Relaxed structures: Sr2ZrGeO6

In Sr2ZrGeO6, one Ge atom in 4 was replaced by In or Bi. All runs used one cell of 40 atoms, in which the atoms and the lattice relaxed.

Sr2ZrGeO6 (Fm-3m), relaxed in r2SCAN0:
{"group": "Fm-3m", "cell": {"a": 7.873}, "sites": [["Ge", "4b", 0, 0, 0.5], ["O", "24e", 0, 0, 0.2614], ["Sr", "8c", 0.25, 0.25, 0.25], ["Zr", "4a", 0, 0, 0]]}

Sr2ZrGeO6 (Fm-3m), relaxed in HSE06:
{"group": "Fm-3m", "cell": {"a": 7.909}, "sites": [["Ge", "4b", 0, 0, 0.5], ["O", "24e", 0, 0, 0.2608], ["Sr", "8c", 0.25, 0.25, 0.25], ["Zr", "4a", 0, 0, 0]]}

In substituting for Ge in Sr2ZrGeO6 (Fm-3m), 1 in 4, spin-polarized, relaxed in r2SCAN (doubtful: the cell's symmetry or starting geometry may have kept it from a lower structure):
{"group": "Pm-3m", "cell": {"a": 8.025}, "sites": [["Ge", "3d", 0, 0, 0.5], ["In", "1b", 0.5, 0.5, 0.5], ["O", "6e", 0, 0, 0.26], ["O", "6f", 0.246, 0.5, 0.5], ["O", "12h", 0, 0.237, 0.5], ["Sr", "8g", 0.2477, 0.2477, 0.2477], ["Zr", "1a", 0, 0, 0], ["Zr", "3c", 0, 0.5, 0.5]]}

In substituting for Ge in Sr2ZrGeO6 (Fm-3m), 1 in 4, spin-polarized, relaxed in PBEsol (doubtful: the cell's symmetry or starting geometry may have kept it from a lower structure):
{"group": "Pm-3m", "cell": {"a": 8.006}, "sites": [["Ge", "3d", 0, 0, 0.5], ["In", "1b", 0.5, 0.5, 0.5], ["O", "6e", 0, 0, 0.2593], ["O", "6f", 0.2457, 0.5, 0.5], ["O", "12h", 0, 0.2378, 0.5], ["Sr", "8g", 0.2482, 0.2482, 0.2482], ["Zr", "1a", 0, 0, 0], ["Zr", "3c", 0, 0.5, 0.5]]}

Bi substituting for Ge in Sr2ZrGeO6 (Fm-3m), 1 in 4, spin-polarized, relaxed in r2SCAN (doubtful: the cell's symmetry or starting geometry may have kept it from a lower structure):
{"group": "Pm-3m", "cell": {"a": 8.082}, "sites": [["Bi", "1b", 0.5, 0.5, 0.5], ["Ge", "3d", 0, 0, 0.5], ["O", "6e", 0, 0, 0.2589], ["O", "6f", 0.2419, 0.5, 0.5], ["O", "12h", 0, 0.2367, 0.5], ["Sr", "8g", 0.2443, 0.2443, 0.2443], ["Zr", "1a", 0, 0, 0], ["Zr", "3c", 0, 0.5, 0.5]]}

Bi substituting for Ge in Sr2ZrGeO6 (Fm-3m), 1 in 4, spin-polarized, relaxed in PBEsol (doubtful: the cell's symmetry or starting geometry may have kept it from a lower structure):
{"group": "Pm-3m", "cell": {"a": 8.063}, "sites": [["Bi", "1b", 0.5, 0.5, 0.5], ["Ge", "3d", 0, 0, 0.5], ["O", "6e", 0, 0, 0.2582], ["O", "6f", 0.2416, 0.5, 0.5], ["O", "12h", 0, 0.2376, 0.5], ["Sr", "8g", 0.2443, 0.2443, 0.2443], ["Zr", "1a", 0, 0, 0], ["Zr", "3c", 0, 0.5, 0.5]]}
